Relaxed structures: ZrTaC2

Shear strain was applied to ZrTaC2 between [0001] and [1-100]. The strain is the decrease of the right angle between them, in hundredths of a radian. Indices refer to the conventional cell of the ordered crystal (R-3m). On the cubic axes of the simpler crystal in which Zr and Ta aren't told apart, [0001] is of the type <111> and [1-100] is of the type <211>. Only the atoms relaxed in the strained cells.

ZrTaC2 (R-3m), +1.2% shear strain between [0001] and [1-100], relaxed in PBE (GPAW):
{"group": "C2/m", "cell": {"a": 5.601, "b": 3.233, "c": 5.605, "beta": 108.76}, "sites": [["C", "4i", 0.2455, 0, 0.7371], ["Ta", "2d", 0, 0.5, 0.5], ["Zr", "2a", 0, 0, 0]]}

ZrTaC2 (R-3m), +2.4% shear strain between [0001] and [1-100], relaxed in PBE (GPAW):
{"group": "C2/m", "cell": {"a": 5.601, "b": 3.233, "c": 5.584, "beta": 108.15}, "sites": [["C", "4i", 0.2453, 0, 0.7371], ["Ta", "2d", 0, 0.5, 0.5], ["Zr", "2a", 0, 0, 0]]}

ZrTaC2 (R-3m), +3.6% shear strain between [0001] and [1-100], relaxed in PBE (GPAW):
{"group": "C2/m", "cell": {"a": 5.601, "b": 3.233, "c": 5.564, "beta": 107.53}, "sites": [["C", "4i", 0.2452, 0, 0.7371], ["Ta", "2d", 0, 0.5, 0.5], ["Zr", "2a", 0, 0, 0]]}
